Relaxed structures: Sr8Ag

Films of Sr8Ag with (100) faces were cut to different thicknesses. Each has the bulk's composition, and bare surfaces. The in-plane lattice was held at the bulk's, and all atoms relaxed.

The (100) surface of Sr8Ag (I4/mmm), 6.8 Å film, relaxed in r2SCAN:
9
Lattice="14.0697 0 0 0 4.4878 0 0 0 17.5058" pbc="T T F"
Sr 0 0 5.81
Sr 5.077 0 6.813
Sr 8.993 0 6.813
Sr 2.059 2.244 8.753
Ag 7.035 2.244 8.753
Sr 12.01 2.244 8.753
Sr 5.077 0 10.693
Sr 8.993 0 10.693
Sr 0 0 11.696

The (100) surface of Sr8Ag (I4/mmm), 6.8 Å film, relaxed in PBEsol:
9
Lattice="13.6856 0 0 0 4.39 0 0 0 17.5058" pbc="T T F"
Sr 0 0 5.899
Sr 4.923 0 6.845
Sr 8.762 0 6.845
Sr 2.012 2.195 8.753
Ag 6.843 2.195 8.753
Sr 11.674 2.195 8.753
Sr 4.923 0 10.661
Sr 8.762 0 10.661
Sr 0 0 11.607

The (100) surface of Sr8Ag (I4/mmm), 20.5 Å film, relaxed in r2SCAN:
27
Lattice="14.0697 0 0 0 4.4878 0 0 0 31.1915" pbc="T T F"
Sr 0 0 5.582
Sr 5.104 0 6.592
Sr 8.966 0 6.592
Sr 2.138 2.244 8.387
Sr 11.931 2.244 8.387
Ag 7.035 2.244 8.538
Sr 4.903 0 10.572
Sr 9.167 0 10.572
Sr 0 0 10.915
Sr 7.035 2.244 13.234
Sr 2.058 2.244 13.564
Sr 12.011 2.244 13.564
Ag 0 0 15.596
Sr 4.748 0 15.596
Sr 9.321 0 15.596
Sr 2.058 2.244 17.628
Sr 12.011 2.244 17.628
Sr 7.035 2.244 17.958
Sr 0 0 20.277
Sr 4.903 0 20.619
Sr 9.167 0 20.619
Ag 7.035 2.244 22.654
Sr 2.138 2.244 22.804
Sr 11.931 2.244 22.804
Sr 5.104 0 24.6
Sr 8.966 0 24.6
Sr 0 0 25.61

The (100) surface of Sr8Ag (I4/mmm), 20.5 Å film, relaxed in PBEsol:
27
Lattice="13.6856 0 0 0 4.39 0 0 0 31.1915" pbc="T T F"
Sr 0 0 5.941
Sr 4.949 0 6.852
Sr 8.737 0 6.852
Sr 2.101 2.195 8.647
Sr 11.584 2.195 8.647
Ag 6.843 2.195 8.797
Sr 4.77 0 10.745
Sr 8.915 0 10.745
Sr 0 0 11.06
Sr 6.843 2.195 13.309
Sr 2.009 2.195 13.614
Sr 11.677 2.195 13.614
Ag 0 0 15.596
Sr 4.609 0 15.596
Sr 9.076 0 15.596
Sr 2.009 2.195 17.578
Sr 11.677 2.195 17.578
Sr 6.843 2.195 17.882
Sr 0 0 20.131
Sr 4.77 0 20.447
Sr 8.915 0 20.447
Ag 6.843 2.195 22.394
Sr 2.101 2.195 22.544
Sr 11.584 2.195 22.544
Sr 4.949 0 24.34
Sr 8.737 0 24.34
Sr 0 0 25.25
